Relaxed structures: La3Pd4Cu4

A uniaxial stress strained La3Pd4Cu4 along [100]. Positive strain is tensile. The atoms and the rest of the lattice relaxed, so that the only stress is the imposed one.

La3Pd4Cu4 (Immm), +0.5% uniaxial strain along [100], relaxed in r2SCAN:
{"group": "Immm", "cell": {"a": 4.269, "b": 7.027, "c": 14.306}, "sites": [["Cu", "8l", 0, 0.316, 0.3279], ["La", "2a", 0, 0, 0], ["La", "4j", 0, 0.5, 0.1353], ["Pd", "4h", 0, 0.1955, 0.5], ["Pd", "4i", 0, 0, 0.2157]]}

La3Pd4Cu4 (Immm), +0.5% uniaxial strain along [100], relaxed in PBEsol:
{"group": "Immm", "cell": {"a": 4.241, "b": 6.938, "c": 14.094}, "sites": [["Cu", "8l", 0, 0.3138, 0.326], ["La", "2a", 0, 0, 0], ["La", "4j", 0, 0.5, 0.1337], ["Pd", "4h", 0, 0.1962, 0.5], ["Pd", "4i", 0, 0, 0.2155]]}

La3Pd4Cu4 (Immm), +0.5% uniaxial strain along [100], relaxed in HSE06:
{"group": "Immm", "cell": {"a": 4.277, "b": 7.119, "c": 14.37}, "sites": [["Cu", "8l", 0, 0.3141, 0.3273], ["La", "2a", 0, 0, 0], ["La", "4j", 0, 0.5, 0.1352], ["Pd", "4h", 0, 0.1938, 0.5], ["Pd", "4i", 0, 0, 0.2158]]}

La3Pd4Cu4 (Immm), +1% uniaxial strain along [100], relaxed in r2SCAN:
{"group": "Immm", "cell": {"a": 4.29, "b": 7.01, "c": 14.286}, "sites": [["Cu", "8l", 0, 0.3162, 0.3278], ["La", "2a", 0, 0, 0], ["La", "4j", 0, 0.5, 0.1353], ["Pd", "4h", 0, 0.1956, 0.5], ["Pd", "4i", 0, 0, 0.2155]]}

La3Pd4Cu4 (Immm), +1% uniaxial strain along [100], relaxed in PBEsol:
{"group": "Immm", "cell": {"a": 4.262, "b": 6.919, "c": 14.077}, "sites": [["Cu", "8l", 0, 0.3141, 0.326], ["La", "2a", 0, 0, 0], ["La", "4j", 0, 0.5, 0.1337], ["Pd", "4h", 0, 0.1964, 0.5], ["Pd", "4i", 0, 0, 0.2153]]}

La3Pd4Cu4 (Immm), +1% uniaxial strain along [100], relaxed in HSE06:
{"group": "Immm", "cell": {"a": 4.298, "b": 7.101, "c": 14.354}, "sites": [["Cu", "8l", 0, 0.3144, 0.3273], ["La", "2a", 0, 0, 0], ["La", "4j", 0, 0.5, 0.1352], ["Pd", "4h", 0, 0.194, 0.5], ["Pd", "4i", 0, 0, 0.2156]]}

La3Pd4Cu4 (Immm), +1.5% uniaxial strain along [100], relaxed in r2SCAN:
{"group": "Immm", "cell": {"a": 4.311, "b": 6.993, "c": 14.267}, "sites": [["Cu", "8l", 0, 0.3165, 0.3277], ["La", "2a", 0, 0, 0], ["La", "4j", 0, 0.5, 0.1353], ["Pd", "4h", 0, 0.1957, 0.5], ["Pd", "4i", 0, 0, 0.2153]]}

La3Pd4Cu4 (Immm), +1.5% uniaxial strain along [100], relaxed in PBEsol:
{"group": "Immm", "cell": {"a": 4.283, "b": 6.901, "c": 14.06}, "sites": [["Cu", "8l", 0, 0.3143, 0.3259], ["La", "2a", 0, 0, 0], ["La", "4j", 0, 0.5, 0.1337], ["Pd", "4h", 0, 0.1965, 0.5], ["Pd", "4i", 0, 0, 0.215]]}

La3Pd4Cu4 (Immm), +1.5% uniaxial strain along [100], relaxed in HSE06:
{"group": "Immm", "cell": {"a": 4.319, "b": 7.083, "c": 14.338}, "sites": [["Cu", "8l", 0, 0.3146, 0.3273], ["La", "2a", 0, 0, 0], ["La", "4j", 0, 0.5, 0.1352], ["Pd", "4h", 0, 0.1941, 0.5], ["Pd", "4i", 0, 0, 0.2154]]}

La3Pd4Cu4 (Immm), +1.5% uniaxial strain along [100], other dimensions held, relaxed in r2SCAN:
{"group": "Immm", "cell": {"a": 4.311, "b": 7.044, "c": 14.329}, "sites": [["Cu", "8l", 0, 0.3169, 0.3282], ["La", "2a", 0, 0, 0], ["La", "4j", 0, 0.5, 0.1358], ["Pd", "4h", 0, 0.195, 0.5], ["Pd", "4i", 0, 0, 0.2155]]}

La3Pd4Cu4 (Immm), +1.5% uniaxial strain along [100], other dimensions held, relaxed in PBEsol:
{"group": "Immm", "cell": {"a": 4.283, "b": 6.957, "c": 14.111}, "sites": [["Cu", "8l", 0, 0.3146, 0.3261], ["La", "2a", 0, 0, 0], ["La", "4j", 0, 0.5, 0.134], ["Pd", "4h", 0, 0.1958, 0.5], ["Pd", "4i", 0, 0, 0.2154]]}

La3Pd4Cu4 (Immm), +1.5% uniaxial strain along [100], other dimensions held, relaxed in HSE06:
{"group": "Immm", "cell": {"a": 4.319, "b": 7.139, "c": 14.385}, "sites": [["Cu", "8l", 0, 0.3149, 0.3274], ["La", "2a", 0, 0, 0], ["La", "4j", 0, 0.5, 0.1354], ["Pd", "4h", 0, 0.1934, 0.5], ["Pd", "4i", 0, 0, 0.2157]]}
